Crystal record: Ag2AuCu5 (Imma)

Ag2AuCu5 was built from Au3Cu5 (Cmmm) by replacing 66.7% of the Au by Ag in an ordered pattern, then rearranging the Au and Ag atoms into a pattern of space group Imma.

r2SCAN: meta-GGA DFT (VASP), gave the structure
PBEsol: plane-wave DFT (VASP), relaxed for itself
MACE-MPA-0: machine-learned potential, relaxed for itself

Computing times, on virtual CPUs of a shared Intel Xeon server
Method | k-points | One run
r2SCAN (VASP) | 6×6×6 | not given
r2SCAN (GPAW) | 6×6×6 | 8.3 min on 8 CPUs
PBEsol (VASP) | 6×6×6 | not given
MACE-MPA-0 | n/a | under 1 s on 1 CPU
One run is the wall time to compute the 16-atom cell from scratch, at fixed geometry with those k-points, plus any analysis of its bands, orbitals and charges, which differs between methods.

The density of states is a broadened average over interpolated bands, and can be 20% or more from the value at the Fermi level itself. The k-mesh alone can make changes of about 3% in the density of states, so its trend here is hardly resolved.

The crystal is orthorhombic (Imma). Its primitive cell in extended XYZ format, in Å:
16
Lattice="-3.7554 -3.8479 3.8067 3.7554 -3.8479 3.8067 3.7554 3.8479 3.8067" pbc="T T T"
Cu 0 0 0
Cu 0 0 3.807
Cu -1.878 -1.924 3.803
Cu 1.878 1.924 3.81
Cu 1.878 -1.924 7.617
Cu 1.878 -1.924 3.803
Cu 1.859 0.001 1.903
Cu 1.859 -0.001 5.71
Cu 1.896 -3.847 5.71
Cu 1.896 -3.849 9.517
Ag 0 -3.848 3.807
Ag 3.755 0 3.807
Ag 3.755 -1.999 5.71
Ag 0 -1.849 5.71
Au 3.755 -2.019 9.517
Au 0 -1.829 1.903

Formation energy (eV/atom): r2SCAN gives 0.049, PBEsol gives 0.036, MACE-MPA-0 gives 0.050
Volume per atom (Å³): r2SCAN gives 13.75, PBEsol gives 13.45, MACE-MPA-0 gives 14.34
Bulk modulus (GPa): MACE-MPA-0 gives 117
Density of states within 0.4 eV of E_F (states/eV per atom): r2SCAN gives 0.26, PBEsol gives 0.27

It has no band gap in r2SCAN.

At 0 K, MACE-MPA-0 finds no imaginary vibration at the zone centre. In r2SCAN it is unstable against its elements.